Computed properties of LiSbSe2 (P4/nmm)

The starting structure is that of GeS (Pnma), with S replaced by Se and Ge replaced by equal parts of Li and Sb in one ordered arrangement.

Method
We optimised the atoms and lattice with plane-wave PBE+D3(BJ) in GPAW, keeping the symmetry. For comparison we relaxed it with the machine-learned potential MACE-MPA-0+D3(BJ).

Computing times, on virtual CPUs of a shared server
Method | k-points | One run
PBE+D3(BJ) (GPAW) | 7×2×7 | 1.7 min on 2 CPUs
r2SCAN+D3(BJ) (VASP) | 7×2×7 | not given
MACE-MPA-0+D3(BJ) | n/a | under 1 s on 1 CPU
One run is the wall time to compute the 8-atom cell from scratch, at fixed geometry with those k-points, plus any analysis of its bands, orbitals and charges, which differs between methods.

Structure
The crystal is tetragonal (P4/nmm). Its primitive cell in extended XYZ format, in Å:
8
Lattice="3.9832 0 0 0 11.5993 0 0 0 3.9832" pbc="T T T"
Li 1.992 7.23 2.987
Li 0 4.37 0.996
Se 0 1.512 0.996
Se 1.992 4.425 2.987
Se 1.992 10.087 2.987
Se 0 7.174 0.996
Sb 0 9.699 0.996
Sb 1.992 1.9 2.987

Li has 6 Se at 2.80 to 2.86 Å; Sb has 5 Se at 2.53 to 2.84 Å.

Stability
At 0 K, MACE-MPA-0+D3(BJ) finds it unstable against strain.

Properties
Property | Method and value
Formation energy (eV/atom) | PBE+D3(BJ) gives −0.626, MACE-MPA-0+D3(BJ) gives −0.660
Volume per atom (Å³) | PBE+D3(BJ) gives 23.00, MACE-MPA-0+D3(BJ) gives 23.46
Highest TO phonon at Γ (cm⁻¹) | PBE+D3(BJ) gives 254, MACE-MPA-0+D3(BJ) gives 247

It has no band gap in PBE+D3(BJ).